Computed properties of AgCuHgPbTe4 (I-4)

AgCuHgPbTe4 was built from AgCuHgGeTe4 (I-4) by replacing Ge by Pb.

Structure relaxed by r2SCAN in a DFT program. Relaxed separately: the hybrid HSE06, PBEsol and the machine-learned potential PET-OMat-S.

Computing times, on virtual CPUs of a shared AMD EPYC server
Method | k-points | One run
r2SCAN | 9×9×9 | 4.3 min on 2 CPUs
PBEsol | 9×9×9 | 4.8 min on 1 CPU
HSE06 | 9×9×9 | 2.7 min on 16 CPUs
HSEsol | 9×9×9 | 2.7 min on 16 CPUs
PET-OMat-S | n/a | under 1 s on 1 CPU
One run is the wall time to compute the 8-atom cell from scratch, at fixed geometry with those k-points, plus any analysis of its bands, orbitals and charges, which differs between methods.

HSE06 tends to make a metal's bands too wide and its moments too large, so a GGA is often nearer to measurement. The density of states is a broadened average over interpolated bands, and can be 20% or more from the value at the Fermi level itself.

Tetragonal, I-4 (No. 82), with a = 6.463 Å, c = 12.611 Å
Cu 2b (0, 0, 1/2)
Pb 2c (0, 1/2, 1/4)
Ag 2a (0, 0, 0)
Te 8g (0.241, 0.231, 0.3903)
Hg 2d (1/2, 0, 1/4)

At 0 K, r2SCAN finds no imaginary vibration at the zone centre.

Formation energy (eV/atom): r2SCAN gives −0.152, HSE06 gives −0.201, PBEsol gives −0.060, PET-OMat-S gives −0.121
Volume per atom (Å³): r2SCAN gives 32.93, HSE06 gives 32.92, PBEsol gives 31.91, PET-OMat-S gives 33.85
Bulk modulus (GPa): PET-OMat-S gives 38
Density of states at E_F (states/eV per atom): r2SCAN gives 0.24, HSE06 gives 0.08, PBEsol gives 0.29
Highest phonon at Γ (cm⁻¹): r2SCAN gives 163, PBEsol gives 177, PET-OMat-S gives 161

It has no band gap in r2SCAN. It has none in HSE06 or HSEsol either.